Tetragonal EuPt2Bi2 from first principles

The starting structure is that of SrPd2Bi2 (P4/nmm), with Sr replaced by Eu, and Pd replaced by Pt.

VASP relaxed the atoms and the lattice in PBE+U, with PBE PAW potentials (Eu, Pt, Bi), a 520 eV cutoff, Gaussian smearing of 0.1 eV, U = 6 eV on Eu f and 5×5×1 k-points along the computed cell's own vectors. The spins are collinear and spin–orbit coupling is left out, so no moment has an orbital part. An atom's moment is the part within a sphere round it, so the atoms' moments needn't add up to the cell's. In a test, a search of spin orders like the one below ended with antiparallel spins for three in four known antiferromagnets, and with parallel ones for seven in eight ferromagnets.

Computing times, on virtual CPUs of a shared server
Method | k-points | Work | Runs | Total CPU time
PBE+U (VASP) | 5×5×1 | 1 cell of 20 atoms, relaxed | 9 | 14 h
A total includes any relaxation, mostly from another method's geometry, and further runs for band edges, spin states, other properties or references, whose cells and meshes can differ.

A machine-learned potential finds that the relaxed structure, once disturbed, distorts and gains about 36 meV per atom or more. The PBE+U formation energy is against the pure elements, each relaxed by the same method, and has no fitted corrections. In a test on known compounds, such values lay typically 0.05 eV per atom from measured enthalpies, and over 0.18 in one case of ten. It doesn't show whether the crystal is stable against other compounds.

The crystal is tetragonal (P4/nmm). Its 20-atom cell in fractional coordinates:
a, b, c = 4.992, 4.992, 21.123 Å; α, β, γ = 90°, 90°, 90°
Eu 0 0.5 0.1157
Eu 0.5 0 0.3843
Eu 0 0.5 0.6157
Eu 0.5 0 0.8843
Pt 0 0 0
Pt 0.5 0.5 0
Pt 0 0.5 0.311
Pt 0.5 0 0.189
Pt 0 0 0.5
Pt 0.5 0.5 0.5
Pt 0 0.5 0.811
Pt 0.5 0 0.689
Bi 0 0 0.25
Bi 0.5 0.5 0.25
Bi 0 0.5 0.4395
Bi 0.5 0 0.0605
Bi 0 0 0.75
Bi 0.5 0.5 0.75
Bi 0 0.5 0.9395
Bi 0.5 0 0.5605

Spin moments in μB, in the same order of atoms:
PBE+U: 6.74 −6.74 −6.74 6.74 −0.01 −0.01 0.02 −0.02 0.01 0.01 −0.02 0.02 0.00 0.00 0.00 0.00 0.00 0.00 0.00 0.00

Property | Method and value
Net spin moment of the 20-atom cell | PBE+U gives 0.00 μB
Formation energy | PBE+U gives −0.537 eV/atom
Volume | PBE+U gives 26.32 Å³ per atom

In PBE+U the state given has antiparallel spins that cancel, and no gap or one of under 0.1 eV. Its spins started with sizes of 7 μB on Eu. The cell was doubled to hold this order. The crystal was first relaxed from a start with parallel spins, and two other patterns of signs were then tried at that geometry. The lower lay 2 meV per atom of Eu below the first state, so it was relaxed in its turn and is the one given. The first had parallel spins, with a net moment of 28.28 μB for this cell. So small a difference leaves the true order open. The relaxation kept the symmetry of the atoms and their starting spins. Any distortions of under 0.02 Å were then averaged out.